Relaxed structures: Mo2CrMn3

Biaxial strain was applied to Mo2CrMn3 in the (0001) plane. Positive strain is tensile. Indices refer to the conventional cell of the ordered crystal (R-3m). On the cubic axes of the simpler crystal in which Cr and Mn aren't told apart, (0001) is of the type {111}. The atoms and the rest of the lattice relaxed, so that the only stress is the imposed one.

Mo2CrMn3 (R-3m), relaxed in BLYP (VASP):
{"group": "R-3m", "cell": {"a": 4.832, "c": 11.552}, "sites": [["Cr", "3a", 0, 0, 0], ["Mn", "9d", 0, 0.5, 0.5], ["Mo", "6c", 0, 0, 0.3726]]}

Mo2CrMn3 (R-3m), relaxed in MS-PBEl (VASP):
{"group": "R-3m", "cell": {"a": 4.731, "c": 11.375}, "sites": [["Cr", "3a", 0, 0, 0], ["Mn", "9d", 0, 0.5, 0.5], ["Mo", "6c", 0, 0, 0.3729]]}

Mo2CrMn3 (R-3m), relaxed in vdW-DF-cx (SIESTA):
{"group": "R-3m", "cell": {"a": 4.73, "c": 11.389}, "sites": [["Cr", "3a", 0, 0, 0], ["Mn", "9d", 0, 0.5, 0.5], ["Mo", "6c", 0, 0, 0.3744]]}

Mo2CrMn3 (R-3m), -0.5% biaxial strain in the (0001) plane, relaxed in r2SCAN (our DFT code):
{"group": "R-3m", "cell": {"a": 4.714, "c": 11.462}, "sites": [["Cr", "3a", 0, 0, 0], ["Mn", "9d", 0, 0.5, 0.5], ["Mo", "6c", 0, 0, 0.3737]]}

Mo2CrMn3 (R-3m), -0.5% biaxial strain in the (0001) plane, relaxed in PBEsol (our DFT code):
{"group": "R-3m", "cell": {"a": 4.692, "c": 11.41}, "sites": [["Cr", "3a", 0, 0, 0], ["Mn", "9d", 0, 0.5, 0.5], ["Mo", "6c", 0, 0, 0.3741]]}

Mo2CrMn3 (R-3m), -0.5% biaxial strain in the (0001) plane, relaxed in BLYP (VASP):
{"group": "R-3m", "cell": {"a": 4.808, "c": 11.613}, "sites": [["Cr", "3a", 0, 0, 0], ["Mn", "9d", 0, 0.5, 0.5], ["Mo", "6c", 0, 0, 0.3728]]}

Mo2CrMn3 (R-3m), -0.5% biaxial strain in the (0001) plane, relaxed in MS-PBEl (VASP):
{"group": "R-3m", "cell": {"a": 4.707, "c": 11.429}, "sites": [["Cr", "3a", 0, 0, 0], ["Mn", "9d", 0, 0.5, 0.5], ["Mo", "6c", 0, 0, 0.3734]]}

Mo2CrMn3 (R-3m), -0.5% biaxial strain in the (0001) plane, relaxed in r2SCAN+rVV10 (our DFT code):
{"group": "R-3m", "cell": {"a": 4.703, "c": 11.438}, "sites": [["Cr", "3a", 0, 0, 0], ["Mn", "9d", 0, 0.5, 0.5], ["Mo", "6c", 0, 0, 0.3738]]}

Mo2CrMn3 (R-3m), -0.5% biaxial strain in the (0001) plane, relaxed in HSE06 (our DFT code):
{"group": "R-3m", "cell": {"a": 4.687, "c": 11.366}, "sites": [["Cr", "3a", 0, 0, 0], ["Mn", "9d", 0, 0.5, 0.5], ["Mo", "6c", 0, 0, 0.3739]]}

Mo2CrMn3 (R-3m), +0.5% biaxial strain in the (0001) plane, relaxed in r2SCAN (our DFT code):
{"group": "R-3m", "cell": {"a": 4.762, "c": 11.35}, "sites": [["Cr", "3a", 0, 0, 0], ["Mn", "9d", 0, 0.5, 0.5], ["Mo", "6c", 0, 0, 0.3729]]}

Mo2CrMn3 (R-3m), +0.5% biaxial strain in the (0001) plane, relaxed in PBEsol (our DFT code):
{"group": "R-3m", "cell": {"a": 4.739, "c": 11.303}, "sites": [["Cr", "3a", 0, 0, 0], ["Mn", "9d", 0, 0.5, 0.5], ["Mo", "6c", 0, 0, 0.3738]]}

Mo2CrMn3 (R-3m), +0.5% biaxial strain in the (0001) plane, relaxed in BLYP (VASP):
{"group": "R-3m", "cell": {"a": 4.856, "c": 11.495}, "sites": [["Cr", "3a", 0, 0, 0], ["Mn", "9d", 0, 0.5, 0.5], ["Mo", "6c", 0, 0, 0.3724]]}

Mo2CrMn3 (R-3m), +0.5% biaxial strain in the (0001) plane, relaxed in MS-PBEl (VASP):
{"group": "R-3m", "cell": {"a": 4.755, "c": 11.321}, "sites": [["Cr", "3a", 0, 0, 0], ["Mn", "9d", 0, 0.5, 0.5], ["Mo", "6c", 0, 0, 0.3723]]}

Mo2CrMn3 (R-3m), +0.5% biaxial strain in the (0001) plane, relaxed in r2SCAN+rVV10 (our DFT code):
{"group": "R-3m", "cell": {"a": 4.75, "c": 11.327}, "sites": [["Cr", "3a", 0, 0, 0], ["Mn", "9d", 0, 0.5, 0.5], ["Mo", "6c", 0, 0, 0.3731]]}

Mo2CrMn3 (R-3m), +0.5% biaxial strain in the (0001) plane, relaxed in HSE06 (our DFT code):
{"group": "R-3m", "cell": {"a": 4.734, "c": 11.18}, "sites": [["Cr", "3a", 0, 0, 0], ["Mn", "9d", 0, 0.5, 0.5], ["Mo", "6c", 0, 0, 0.3664]]}

Mo2CrMn3 (R-3m), +1% biaxial strain in the (0001) plane, relaxed in r2SCAN (our DFT code):
{"group": "R-3m", "cell": {"a": 4.786, "c": 11.295}, "sites": [["Cr", "3a", 0, 0, 0], ["Mn", "9d", 0, 0.5, 0.5], ["Mo", "6c", 0, 0, 0.3726]]}

Mo2CrMn3 (R-3m), +1% biaxial strain in the (0001) plane, relaxed in PBEsol (our DFT code):
{"group": "R-3m", "cell": {"a": 4.763, "c": 11.251}, "sites": [["Cr", "3a", 0, 0, 0], ["Mn", "9d", 0, 0.5, 0.5], ["Mo", "6c", 0, 0, 0.3737]]}

Mo2CrMn3 (R-3m), +1% biaxial strain in the (0001) plane, relaxed in BLYP (VASP):
{"group": "R-3m", "cell": {"a": 4.881, "c": 11.439}, "sites": [["Cr", "3a", 0, 0, 0], ["Mn", "9d", 0, 0.5, 0.5], ["Mo", "6c", 0, 0, 0.3724]]}

Mo2CrMn3 (R-3m), +1% biaxial strain in the (0001) plane, relaxed in MS-PBEl (VASP):
{"group": "R-3m", "cell": {"a": 4.778, "c": 11.269}, "sites": [["Cr", "3a", 0, 0, 0], ["Mn", "9d", 0, 0.5, 0.5], ["Mo", "6c", 0, 0, 0.3717]]}

Mo2CrMn3 (R-3m), +1% biaxial strain in the (0001) plane, relaxed in r2SCAN+rVV10 (our DFT code):
{"group": "R-3m", "cell": {"a": 4.774, "c": 11.272}, "sites": [["Cr", "3a", 0, 0, 0], ["Mn", "9d", 0, 0.5, 0.5], ["Mo", "6c", 0, 0, 0.3728]]}

Mo2CrMn3 (R-3m), +1% biaxial strain in the (0001) plane, relaxed in HSE06 (our DFT code):
{"group": "R-3m", "cell": {"a": 4.758, "c": 11.137}, "sites": [["Cr", "3a", 0, 0, 0], ["Mn", "9d", 0, 0.5, 0.5], ["Mo", "6c", 0, 0, 0.3661]]}

Mo2CrMn3 (R-3m), +1% biaxial strain in the (0001) plane, relaxed in vdW-DF-cx (SIESTA):
{"group": "R-3m", "cell": {"a": 4.777, "c": 11.286}, "sites": [["Cr", "3a", 0, 0, 0], ["Mn", "9d", 0, 0.5, 0.5], ["Mo", "6c", 0, 0, 0.3743]]}

Mo2CrMn3 (R-3m), +1% biaxial strain in the (0001) plane, other dimensions held, relaxed in r2SCAN (our DFT code):
{"group": "R-3m", "cell": {"a": 4.786, "c": 11.406}, "sites": [["Cr", "3a", 0, 0, 0], ["Mn", "9d", 0, 0.5, 0.5], ["Mo", "6c", 0, 0, 0.3727]]}

Mo2CrMn3 (R-3m), +1% biaxial strain in the (0001) plane, other dimensions held, relaxed in PBEsol (our DFT code):
{"group": "R-3m", "cell": {"a": 4.763, "c": 11.356}, "sites": [["Cr", "3a", 0, 0, 0], ["Mn", "9d", 0, 0.5, 0.5], ["Mo", "6c", 0, 0, 0.3736]]}

Mo2CrMn3 (R-3m), +1% biaxial strain in the (0001) plane, other dimensions held, relaxed in BLYP (VASP):
{"group": "R-3m", "cell": {"a": 4.881, "c": 11.553}, "sites": [["Cr", "3a", 0, 0, 0], ["Mn", "9d", 0, 0.5, 0.5], ["Mo", "6c", 0, 0, 0.3721]]}

Mo2CrMn3 (R-3m), +1% biaxial strain in the (0001) plane, other dimensions held, relaxed in MS-PBEl (VASP):
{"group": "R-3m", "cell": {"a": 4.778, "c": 11.376}, "sites": [["Cr", "3a", 0, 0, 0], ["Mn", "9d", 0, 0.5, 0.5], ["Mo", "6c", 0, 0, 0.3719]]}

Mo2CrMn3 (R-3m), +1% biaxial strain in the (0001) plane, other dimensions held, relaxed in r2SCAN+rVV10 (our DFT code):
{"group": "R-3m", "cell": {"a": 4.774, "c": 11.382}, "sites": [["Cr", "3a", 0, 0, 0], ["Mn", "9d", 0, 0.5, 0.5], ["Mo", "6c", 0, 0, 0.3729]]}

Mo2CrMn3 (R-3m), +1% biaxial strain in the (0001) plane, other dimensions held, relaxed in HSE06 (our DFT code):
{"group": "R-3m", "cell": {"a": 4.758, "c": 11.312}, "sites": [["Cr", "3a", 0, 0, 0], ["Mn", "9d", 0, 0.5, 0.5], ["Mo", "6c", 0, 0, 0.3652]]}
